Relaxed structures: NbMo3S4Se4

The amount of Sb in NbMo3S4Se4 was varied, by putting it in place of one Mo atom (next to 3 S and 3 Se) in cells of 48 and 24 atoms. In each cell the atoms and the lattice relaxed.

NbMo3S4Se4 (P-6m2), relaxed in vdW-DF2 (VASP):
{"group": "P-6m2", "cell": {"a": 3.402, "c": 26.372}, "sites": [["Mo", "1e", "2/3", "1/3", 0], ["Mo", "2h", "1/3", "2/3", 0.2387], ["Nb", "1f", "2/3", "1/3", 0.5], ["S", "2h", "1/3", "2/3", 0.0588], ["S", "2i", "2/3", "1/3", 0.1807], ["Se", "2h", "1/3", "2/3", 0.4331], ["Se", "2i", "2/3", "1/3", 0.3041]]}

Sb substituting for Mo (next to 3 S and 3 Se) in NbMo3S4Se4 (P-6m2), 8.33% Sb, relaxed in r2SCAN+D3(BJ) (our DFT code):
{"group": "P3m1", "cell": {"a": 6.624, "c": 25.056}, "sites": [["Mo", "1a", 0, 0, 0.7597], ["Mo", "1c", "2/3", "1/3", 0], ["Mo", "3d", 0, 0.5, 0.7596], ["Mo", "3d", 0.0046, 0.5023, 0.2409], ["Mo", "3d", 0.1667, 0.3334, 0], ["Nb", "1c", "2/3", "1/3", 0.4999], ["Nb", "3d", 0.1698, 0.3397, 0.4998], ["S", "1a", 0, 0, 0.0603], ["S", "1a", 0, 0, 0.9397], ["S", "1c", "2/3", "1/3", 0.1824], ["S", "1c", "2/3", "1/3", 0.8192], ["S", "3d", 0.1667, 0.3334, 0.8192], ["S", "3d", 0.1767, 0.3534, 0.179], ["S", "3d", 0.5, 0, 0.9397], ["S", "3d", 0.5, 0, 0.0603], ["Sb", "1a", 0, 0, 0.2382], ["Se", "1a", 0, 0, 0.4329], ["Se", "1a", 0, 0, 0.567], ["Se", "1c", "2/3", "1/3", 0.3065], ["Se", "1c", "2/3", "1/3", 0.6932], ["Se", "3d", 0.1666, 0.3332, 0.6932], ["Se", "3d", 0.1752, 0.3503, 0.3088], ["Se", "3d", 0.5004, 0.0008, 0.5686], ["Se", "3d", 0.5006, 0.0013, 0.4312]]}

Sb substituting for Mo (next to 3 S and 3 Se) in NbMo3S4Se4 (P-6m2), 8.33% Sb, relaxed in rVV10 (our DFT code):
{"group": "P3m1", "cell": {"a": 6.727, "c": 25.267}, "sites": [["Mo", "1a", 0, 0, 0.7606], ["Mo", "1c", "2/3", "1/3", 0.9998], ["Mo", "3d", 0, 0.5, 0.7606], ["Mo", "3d", 0.006, 0.503, 0.2402], ["Mo", "3d", 0.1667, 0.3334, 0.9998], ["Nb", "1c", "2/3", "1/3", 0.5002], ["Nb", "3d", 0.1678, 0.3355, 0.5], ["S", "1a", 0, 0, 0.0605], ["S", "1a", 0, 0, 0.9393], ["S", "1c", "2/3", "1/3", 0.1818], ["S", "1c", "2/3", "1/3", 0.8203], ["S", "3d", 0.0001, 0.5, 0.9392], ["S", "3d", 0.1667, 0.3334, 0.8203], ["S", "3d", 0.1788, 0.3576, 0.1773], ["S", "3d", 0.5001, 0.0002, 0.0604], ["Sb", "1a", 0, 0, 0.2361], ["Se", "1a", 0, 0, 0.4315], ["Se", "1a", 0, 0, 0.5686], ["Se", "1c", "2/3", "1/3", 0.3065], ["Se", "1c", "2/3", "1/3", 0.6933], ["Se", "3d", 0.1666, 0.3333, 0.6933], ["Se", "3d", 0.176, 0.352, 0.3092], ["Se", "3d", 0.5001, 0.0001, 0.5692], ["Se", "3d", 0.5004, 0.0009, 0.4309]]}

Sb substituting for Mo (next to 3 S and 3 Se) in NbMo3S4Se4 (P-6m2), 8.33% Sb, relaxed in vdW-DF2 (VASP):
{"group": "P3m1", "cell": {"a": 6.898, "c": 26.227}, "sites": [["Mo", "1a", 0, 0, 0.7613], ["Mo", "1c", "2/3", "1/3", 0.9996], ["Mo", "3d", 0, 0.5, 0.7613], ["Mo", "3d", 0.0077, 0.5039, 0.2393], ["Mo", "3d", 0.1667, 0.3334, 0.9997], ["Nb", "1c", "2/3", "1/3", 0.5004], ["Nb", "3d", 0.1711, 0.3422, 0.5003], ["S", "1a", 0, 0, 0.0584], ["S", "1a", 0, 0, 0.9411], ["S", "1c", "2/3", "1/3", 0.183], ["S", "1c", "2/3", "1/3", 0.8191], ["S", "3d", 0.0001, 0.5, 0.941], ["S", "3d", 0.1667, 0.3333, 0.8191], ["S", "3d", 0.1792, 0.3583, 0.1785], ["S", "3d", 0.5001, 0.0002, 0.0583], ["Sb", "1a", 0, 0, 0.235], ["Se", "1a", 0, 0, 0.4353], ["Se", "1a", 0, 0, 0.5654], ["Se", "1c", "2/3", "1/3", 0.3035], ["Se", "1c", "2/3", "1/3", 0.696], ["Se", "3d", 0.1666, 0.3332, 0.696], ["Se", "3d", 0.1761, 0.3522, 0.3062], ["Se", "3d", 0.5006, 0.0012, 0.5675], ["Se", "3d", 0.5008, 0.0017, 0.4333]]}

Sb substituting for Mo (next to 3 S and 3 Se) in NbMo3S4Se4 (P-6m2), 8.33% Sb, relaxed in HSE06+D3(BJ) (our DFT code):
{"group": "P3m1", "cell": {"a": 6.495, "c": 24.138}, "sites": [["Mo", "1a", 0, 0, 0.7588], ["Mo", "1c", "2/3", "1/3", 0.0001], ["Mo", "3d", 0.0001, 0.5, 0.7588], ["Mo", "3d", 0.0031, 0.5016, 0.2422], ["Mo", "3d", 0.1667, 0.3334, 0.0002], ["Nb", "1c", "2/3", "1/3", 0.4996], ["Nb", "3d", 0.1717, 0.3433, 0.4995], ["S", "1a", 0, 0, 0.0627], ["S", "1a", 0, 0, 0.9377], ["S", "1c", "2/3", "1/3", 0.1812], ["S", "1c", "2/3", "1/3", 0.8205], ["S", "3d", 0, 0.5, 0.9377], ["S", "3d", 0.1667, 0.3334, 0.8206], ["S", "3d", 0.177, 0.354, 0.1777], ["S", "3d", 0.5001, 0.0001, 0.0626], ["Sb", "1a", 0, 0, 0.2384], ["Se", "1a", 0, 0, 0.4309], ["Se", "1a", 0, 0, 0.5686], ["Se", "1c", "2/3", "1/3", 0.3101], ["Se", "1c", "2/3", "1/3", 0.6899], ["Se", "3d", 0.1665, 0.3331, 0.6899], ["Se", "3d", 0.1742, 0.3484, 0.3122], ["Se", "3d", 0.5006, 0.0013, 0.5711], ["Se", "3d", 0.5009, 0.0018, 0.428]]}

Sb substituting for Mo (next to 3 S and 3 Se) in NbMo3S4Se4 (P-6m2), 16.7% Sb, relaxed in r2SCAN+D3(BJ) (our DFT code):
24
Lattice="3.3066 0 0 -1.6533 2.8636 0 0 0 50.8149" pbc="T T T"
S 0 1.909 1.261
S 1.653 0.955 4.307
Sb 0 1.909 6.044
Se 1.653 0.955 8.081
Se 0 1.909 11.241
Nb 1.653 0.955 12.957
Se 0 1.909 14.67
Se 1.653 0.955 17.806
Mo 0 1.909 19.473
S 1.653 0.955 20.968
S 0 1.909 23.992
Mo 1.653 0.955 25.503
S 0 1.909 27.014
S 1.653 0.955 30.027
Mo 0 1.909 31.521
Se 1.653 0.955 33.188
Se 0 1.909 36.314
Nb 1.653 0.955 38.027
Se 0 1.909 39.74
Se 1.653 0.955 42.87
Mo 0 1.909 44.537
S 1.653 0.955 46.031
S 0 1.909 49.051
Mo 1.653 0.955 50.564

Sb substituting for Mo (next to 3 S and 3 Se) in NbMo3S4Se4 (P-6m2), 16.7% Sb, relaxed in rVV10 (our DFT code):
24
Lattice="3.3439 0 0 -1.6719 2.8959 0 0 0 51.6493" pbc="T T T"
S 0 1.931 1.198
S 1.672 0.965 4.175
Sb 0 1.931 5.936
Se 1.672 0.965 8.396
Se 0 1.931 11.514
Nb 1.672 0.965 13.262
Se 0 1.931 15.024
Se 1.672 0.965 18.182
Mo 0 1.931 19.888
S 1.672 0.965 21.404
S 0 1.931 24.411
Mo 1.672 0.965 25.948
S 0 1.931 27.484
S 1.672 0.965 30.493
Mo 0 1.931 32.011
Se 1.672 0.965 33.716
Se 0 1.931 36.891
Nb 1.672 0.965 38.641
Se 0 1.931 40.391
Se 1.672 0.965 43.545
Mo 0 1.931 45.251
S 1.672 0.965 46.769
S 0 1.931 49.774
Mo 1.672 0.965 51.311

Sb substituting for Mo (next to 3 S and 3 Se) in NbMo3S4Se4 (P-6m2), 16.7% Sb, relaxed in vdW-DF2 (VASP):
24
Lattice="3.4284 0 0 -1.7142 2.9691 0 0 0 53.7658" pbc="T T T"
S 0 1.979 1.107
S 1.714 0.99 4.315
Sb 0 1.979 6.074
Se 1.714 0.99 8.677
Se 0 1.979 12.139
Nb 1.714 0.99 13.889
Se 0 1.979 15.651
Se 1.714 0.99 19.065
Mo 0 1.979 20.782
S 1.714 0.99 22.304
S 0 1.979 25.517
Mo 1.714 0.99 27.06
S 0 1.979 28.603
S 1.714 0.99 31.809
Mo 0 1.979 33.331
Se 1.714 0.99 35.048
Se 0 1.979 38.446
Nb 1.714 0.99 40.2
Se 0 1.979 41.954
Se 1.714 0.99 45.343
Mo 0 1.979 47.06
S 1.714 0.99 48.582
S 0 1.979 51.785
Mo 1.714 0.99 53.329

Sb substituting for Mo (next to 3 S and 3 Se) in NbMo3S4Se4 (P-6m2), 16.7% Sb, relaxed in HSE06+D3(BJ) (our DFT code):
24
Lattice="3.2345 0 0 -1.6172 2.8011 0 0 0 49.0636" pbc="T T T"
S 0 1.867 1.26
S 1.617 0.934 4.102
Sb 0 1.867 5.832
Se 1.617 0.934 7.934
Se 0 1.867 10.813
Nb 1.617 0.934 12.536
Se 0 1.867 14.25
Se 1.617 0.934 17.109
Mo 0 1.867 18.773
S 1.617 0.934 20.271
S 0 1.867 23.108
Mo 1.617 0.934 24.619
S 0 1.867 26.13
S 1.617 0.934 28.955
Mo 0 1.867 30.451
Se 1.617 0.934 32.117
Se 0 1.867 34.999
Nb 1.617 0.934 36.716
Se 0 1.867 38.434
Se 1.617 0.934 41.315
Mo 0 1.867 42.982
S 1.617 0.934 44.477
S 0 1.867 47.3
Mo 1.617 0.934 48.812
